Relaxed structures: Nd2CuO4

In Nd2CuO4, every Nd atom was replaced by Y, In, La or Ce. Each began in the structure of Nd2CuO4, and the atoms and the lattice relaxed within its symmetry.

La2CuO4 (I4/mmm), held on the lattice of Nd2CuO4, relaxed in PBEsol (VASP):
{"group": "I4/mmm", "cell": {"a": 3.895, "c": 11.748}, "sites": [["Cu", "2a", 0, 0, 0], ["La", "4e", 0, 0, 0.354], ["O", "4c", 0, 0.5, 0], ["O", "4d", 0, 0.5, 0.25]]}
